La3GaSi (P21/m)

The starting structure is a calculated one from the Alexandria database (agm005891468).

How was it computed?
We optimised the atoms and lattice with plane-wave PBEsol in our DFT code, keeping the symmetry.

Computing times, on virtual CPUs of a shared AMD EPYC server
Method | k-points | One run
PBEsol (our DFT code) | 4×5×3 | 35 s on 1 CPU
r2SCAN (VASP) | 4×5×3 | not given
MS1 (VASP) | 4×5×3 | not given
HSE06 (our DFT code) | 3×3×2 | 74 s on 1 CPU
HSEsol+SOC (our DFT code) | 3×3×2 | 4.8 min on 2 CPUs
HSE06 (VASP) | 3×3×2 | not given
One run is the wall time to compute the 10-atom cell from scratch, at fixed geometry with those k-points, plus any analysis of its bands, orbitals and charges, which differs between methods. Semilocal runs correct the energies, forces and stresses of HSE06 (our DFT code), HSEsol+SOC (our DFT code) and HSE06 (VASP) for a coarse k-mesh, and a single run's time leaves them out.

The relaxed crystal lies within 0.1 Å of the higher symmetry Pmmn. In a test of crystals so near a higher symmetry, about one in twenty had stopped over 1 meV per atom short of its minimum.

What does the calculation predict?
Formation energy (eV/atom): PBEsol gives −0.554
Volume per atom (Å³): PBEsol gives 26.05
Highest TO phonon at Γ (cm⁻¹): PBEsol gives 276

It has no band gap in PBEsol. It has none in HSE06 or HSEsol+SOC either. The machine-learned potential PET-OMat-S has no result, as it relaxes the parent to another structure.

What is known of its stability?
At 0 K, PBEsol finds it unstable, with imaginary vibration at the zone centre (down to 29i cm⁻¹).

Where are the atoms?
data_La3GaSi
_symmetry_space_group_name_H-M 'P21/m'
_symmetry_Int_Tables_number 11
_cell_length_a 6.875
_cell_length_b 4.857
_cell_length_c 7.8
_cell_angle_alpha 90
_cell_angle_beta 90.01
_cell_angle_gamma 90
loop_
_atom_site_label
_atom_site_fract_x
_atom_site_fract_y
_atom_site_fract_z
Si1 0.9352 0.25 0.2496
Ga1 0.564 0.25 0.2497
La1 0.2454 0.25 0.9548
La2 0.245 0.25 0.5444
La3 0.2409 0.75 0.2466